Relaxed structures: SnGeO4

One point defect at a time was put into SnGeO4: O vacancy (next to 1 Ge and 2 Sn); Ge vacancy; F interstitial. The perfect cell has 24 atoms. Its lattice was held, and the atoms relaxed.

A neutral O vacancy (next to 1 Ge and 2 Sn) in SnGeO4 (Cmmm), 24-atom cell, relaxed in PBE (GPAW):
{"group": "Imm2", "cell": {"a": 6.637, "b": 12.308, "c": 6.524}, "sites": [["Ge", "2a", 0, 0, 0.5035], ["Ge", "2b", 0, 0.5, 0.4859], ["Ge", "4d", 0, 0.2497, 0.4965], ["O", "2a", 0, 0, 0.2087], ["O", "2a", 0, 0, 0.7978], ["O", "2b", 0, 0.5, 0.2107], ["O", "4d", 0, 0.2476, 0.792], ["O", "4d", 0, 0.2575, 0.2024], ["O", "8e", 0.1821, 0.3772, 0.517], ["O", "8e", 0.1823, 0.1247, 0.4958], ["Sn", "4d", 0, 0.1267, 0.0068], ["Sn", "4d", 0, 0.3833, 0.9774]]}

A neutral Ge vacancy in SnGeO4 (Cmmm), 24-atom cell, spin-polarized, relaxed in PBE (GPAW):
{"group": "Immm", "cell": {"a": 6.524, "b": 6.637, "c": 12.308}, "sites": [["Ge", "2b", 0, 0.5, 0.5], ["Ge", "4j", 0, 0.5, 0.2558], ["O", "4e", 0.2043, 0, 0], ["O", "4f", 0.2048, 0, 0.5], ["O", "8l", 0, 0.3091, 0.1448], ["O", "8l", 0, 0.3176, 0.3784], ["O", "8m", 0.2065, 0, 0.2501], ["Sn", "4i", 0, 0, 0.1245], ["Sn", "4i", 0, 0, 0.3763]]}

A neutral F interstitial in SnGeO4 (Cmmm), 24-atom cell, spin-polarized, relaxed in PBE (GPAW):
25
Lattice="-4.6128 0 4.6135 4.6931 0 4.6924 0.0402 6.1539 4.6529" pbc="T T T"
O -1.556 0.107 3.103
O 0.793 1.51 3.547
Sn -0.084 0.021 4.57
Sn 0.033 3.118 4.57
O -1.061 4.72 5.277
O -0.958 1.599 5.576
O 3.887 1.52 5.755
O 1.452 0.151 6.043
O 1.482 3.123 6.095
O 1.487 6.113 6.077
O -3.041 3.127 6.153
Ge -2.33 4.819 6.758
Ge -2.316 1.453 6.921
Ge 2.392 1.626 6.937
Ge 2.361 4.62 6.98
F -0.819 3.956 7.411
O 3.248 3.118 7.771
O -3.56 4.643 8.224
O 1.07 1.616 8.33
O -1.61 2.405 8.365
O 1.181 4.67 8.495
Sn 0.091 0.048 9.16
Sn 0.154 3.099 9.363
O -0.903 4.612 10.189
O -1.335 6.111 12.325
